Relaxed structures: CuP2

One point defect at a time was put into CuP2: Cu vacancy; P-on-Cu antisite; Cu interstitial. The perfect cell has 24 atoms. Its lattice was held, and the atoms relaxed.

A neutral Cu vacancy in CuP2 (P21/c), 24-atom cell, relaxed in PBE (GPAW):
23
Lattice="2.914 0 6.9898 -5.8255 4.8457 -0.0026 -5.8255 -4.8457 -0.0026" pbc="T T T"
P -3.699 -1.854 0.52
Cu -1.079 0.199 0.557
P -3.641 3.012 0.599
P -4.958 1.374 1.346
P -4.963 -3.488 1.388
P -2.321 -1.064 2.074
P -8.145 -1.12 2.183
Cu -6.199 -2.252 2.927
P -9.402 0.53 2.91
P -3.599 0.564 2.908
Cu -6.175 2.626 2.886
Cu -2.516 -2.641 4.011
P -5.138 -0.565 4.038
P 0.666 -0.535 4.074
Cu -2.568 2.232 4.084
P -6.396 1.076 4.889
P -0.626 1.069 4.925
P -3.717 -1.388 5.514
P -3.789 3.493 5.613
P -5.027 -2.945 6.422
Cu -7.629 -0.189 6.417
Cu -1.992 -0.134 6.508
P -5.012 1.824 6.465

A neutral P-on-Cu antisite in CuP2 (P21/c), 24-atom cell, relaxed in PBE (GPAW):
24
Lattice="2.914 0 6.9898 -5.8255 4.8457 -0.0026 -5.8255 -4.8457 -0.0026" pbc="T T T"
P -7.087 0.117 0.126
P -3.72 -1.895 0.548
Cu -1.047 0.153 0.576
P -3.542 3.076 0.659
P -4.936 -3.549 1.398
P -4.775 1.457 1.441
P -2.304 -1.082 2.08
P -8.169 -1.192 2.395
Cu -6.202 -2.373 2.924
Cu -6.154 2.661 2.866
P -9.392 0.56 2.984
P -3.527 0.552 3.001
P -5.266 -0.546 3.881
Cu -2.539 -2.523 3.978
P 0.691 -0.539 4.099
Cu -2.529 2.192 4.202
P -6.528 1.056 4.76
P -0.617 1.036 4.99
P -3.922 -1.351 5.447
P -3.731 3.537 5.644
P -5.088 1.884 6.232
P -5.034 -3.002 6.485
Cu -7.561 -0.164 6.458
Cu -1.866 -0.067 6.643

A neutral Cu interstitial in CuP2 (P21/c), 24-atom cell, relaxed in PBE (GPAW):
25
Lattice="2.914 0 6.9898 -5.8255 4.8457 -0.0026 -5.8255 -4.8457 -0.0026" pbc="T T T"
P -3.724 -1.816 0.519
Cu -6.898 0.274 0.466
P -3.688 3.019 0.538
Cu -1.112 0.217 0.554
P -5.018 -3.418 1.387
P -4.998 1.414 1.364
P -8.063 -0.948 1.99
P -2.328 -1.037 2.059
Cu -6.317 -2.359 2.941
P -3.633 0.543 2.901
P -9.385 0.614 2.9
Cu -6.193 2.677 2.882
Cu -2.572 -2.475 3.993
P -5.203 -0.571 4.021
P 0.758 -0.577 4.036
Cu -7.686 -0.902 4.324
Cu -2.673 1.667 4.579
P -6.489 1.138 4.794
P -0.492 1.057 4.846
P -3.781 -1.298 5.563
P -3.733 3.543 5.663
Cu -1.823 -0.139 6.348
P -5.027 -2.944 6.426
P -5.104 1.882 6.372
Cu -7.574 0.001 6.574
